La2Pt3AuSn3Si (P1)

La2Pt3AuSn3Si was built from La2Pt3AuSi4 (Amm2; itself made from LaPt2Si2 by substitution) by replacing 75% of the Si by Sn in an ordered pattern.

How was it computed?
We optimised the atoms and lattice with plane-wave PBEsol. For comparison we relaxed it with the machine-learned potential PET-OMat-S.

Computing times, on virtual CPUs of a shared Intel Xeon (Granite Rapids) server
Method | k-points | One run
PBEsol | 6×6×5 | 4.8 min on 2 CPUs
PET-OMat-S | n/a | under 1 s on 1 CPU
One run is the wall time to compute the 10-atom cell from scratch, at fixed geometry with those k-points, plus any analysis of its bands, orbitals and charges, which differs between methods.

The density of states is a broadened average over interpolated bands, and can be 20% or more from the value at the Fermi level itself.

Where are the atoms?
The crystal is triclinic (P1). Its primitive cell in fractional coordinates:
a, b, c = 6.186, 6.158, 6.423 Å; α, β, γ = 89.58°, 89.94°, 117.09°
Sn 0.9945 0.4944 0.7443
Sn 0.5009 0.9923 0.7457
Sn 0.5048 0.9978 0.2481
Si 0.008 0.5041 0.2622
La 0.0091 0.002 0.0063
La 0.4995 0.4948 0.4954
Pt 0.3353 0.6055 0.0198
Pt 0.1137 0.8571 0.4805
Pt 0.8947 0.1432 0.4766
Au 0.6396 0.4089 0.0212

What does the calculation predict?
Method | Formation energy (eV/atom) | Volume per atom (Å³) | Bulk modulus (GPa) | Density of states within 0.4 eV of E_F (states/eV per atom)
PBEsol | −0.814 | 21.78 | n/a | 0.49
PET-OMat-S | −0.797 | 22.81 | 94 | n/a

It has no band gap in PBEsol.

What is known of its stability?
At 0 K, PET-OMat-S finds no imaginary vibration in a supercell of 80 atoms. Its PBEsol energy of mixing from La2Pt3AuSi4 and La2Pt3AuSn4 in the C2 structure is +22 meV/atom.